Monoclinic Mg2Zn8Se2Te5S3 from first principles

This crystal was built from MgCd4SeTe4 (R3m; itself made from CdTe by substitution) by replacing Cd by Zn, then replacing 37.5% of the Te by S in an ordered pattern.

We optimised the atoms and lattice with plane-wave PBEsol in GPAW, keeping the symmetry. We then ran the hybrid HSE06 (VASP) on the result.

Computing times, on virtual CPUs of a shared Intel Xeon server
Method | k-points | One run
PBEsol (GPAW) | 5×3×1 | 7.6 min on 6 CPUs
r2SCAN (VASP) | 5×3×1 | not given
rMGGAC (VASP) | 5×3×1 | not given
RS-DDH (VASP) | 3×2×1 | not given
HSE06 (VASP) | 4×3×1 | not given
One run is the wall time to compute the 20-atom cell from scratch, at fixed geometry with those k-points, plus any analysis of its bands, orbitals and charges, which differs between methods. One run of RS-DDH (VASP) leaves out the run for its permittivity. Semilocal runs correct the energies, forces and stresses of HSE06 (VASP) for a coarse k-mesh, and a single run's time leaves them out.

Spin-orbit coupling is left out of the properties listed below, though the crystal holds Te. The formation energy's elemental references include the S8 molecule. The HSE06 k-mesh is coarse, which can put its gap about 0.05 eV off.

The crystal is monoclinic (Pm). Its primitive cell in extended XYZ format, in Å:
20
Lattice="4.1324 0 0 0 -7.1169 -0.0232 0 2.3175 -16.8179" pbc="T T T"
Mg 2.066 -5.773 -3.648
Mg 0 -2.567 -3.25
Se 0 0.03 -7.623
Se 2.066 -3.641 -7.591
Zn 0 -0.167 -0.041
Zn 2.066 -3.389 -0.034
Zn 2.066 1.175 -13.107
Zn 0 -2.428 -13.446
Zn 0 0.12 -10.064
Zn 2.066 -3.766 -10.037
Zn 0 -4.739 -6.75
Zn 2.066 -1.233 -6.984
Te 0 -4.855 -14.244
Te 2.066 -1.148 -14.262
Te 0 -2.404 -10.851
Te 2.066 -1.244 -4.386
Te 2.066 -5.895 -0.875
S 2.066 1.137 -10.784
S 0 -4.727 -4.408
S 0 -2.397 -0.787

Method | Band gap (eV) | Formation energy (eV/atom) | Volume per atom (Å³)
PBEsol | 0.72 | −0.638 | 24.74
HSE06 | 1.76 | n/a | n/a

In PBEsol the gap is direct in this ordered cell; the valence edge is mainly Te p. r2SCAN in the program VASP disagrees on the formation energy, giving −0.813 eV/atom.

At 0 K, the machine-learned potential SevenNet-l3i5 finds no imaginary vibration in a supercell of 40 atoms. Its PBEsol energy of mixing from MgZn4SeTe4 and MgZn4SeS4 in the R3m structure is +15 meV/atom.